Computed properties of Hf2SnSiO8 (I-4m2)

The starting structure is that of HfSiO4 (I4_1/amd), with 1/2 of the Si replaced by Sn in one ordered arrangement.

We optimised the atoms and lattice with plane-wave LDA in VASP, keeping the symmetry. We then ran the hybrid PBE0 (VASP) on the result. For comparison we relaxed it with the machine-learned potential SevenNet-l3i5.

Computing times, on virtual CPUs of a shared server
Method | k-points | One run
LDA (VASP) | 5×5×5 | 96 s on 1 CPU
r2SCAN+rVV10 (VASP) | 5×5×5 | 4.9 min on 2 CPUs
PBE0 (VASP) | 3×3×3 | 2.5 min on 12 CPUs
SevenNet-l3i5 | n/a | 1 s on 1 CPU
One run is the wall time to compute the 12-atom cell from scratch, at fixed geometry with those k-points, plus any analysis of its bands, orbitals and charges, which differs between methods.

A static permittivity above about 25 can be sensitive to the pseudopotential for Hf. Programs then differ by 10 to 40%, and two that agree can share an error.

Property | LDA | PBE0 | SevenNet-l3i5
Band gap (eV) | 3.58 | 6.19 | n/a
Formation energy (eV/atom) | −3.157 | n/a | −2.746
Volume per atom (Å³) | 11.58 | n/a | 12.19
Mean static permittivity | 32.1 | n/a | n/a
Bulk modulus (GPa) | 227 | n/a | 196

In LDA the gap is direct; the valence edge is mainly O p; the conduction edge is mainly O p and Sn s.

At 0 K, LDA finds no imaginary vibration at the zone centre, though local-orbital PBE in the program CP2K finds it unstable against strain.

The crystal is tetragonal (I-4m2). Its primitive cell in fractional coordinates:
a, b, c = 5.655, 5.655, 5.655 Å; α, β, γ = 108.21°, 108.21°, 112.02°
O 0.0841 0.2787 0.8054
O 0.0735 0.7557 0.6822
O 0.0735 0.3913 0.3178
O 0.4733 0.2787 0.1946
O 0.7213 0.5267 0.8054
O 0.6087 0.9265 0.6822
O 0.2443 0.9265 0.3178
O 0.7213 0.9159 0.1946
Si 0.25 0.75 0.5
Sn 0.5 0.5 0
Hf 0 0 0
Hf 0.75 0.25 0.5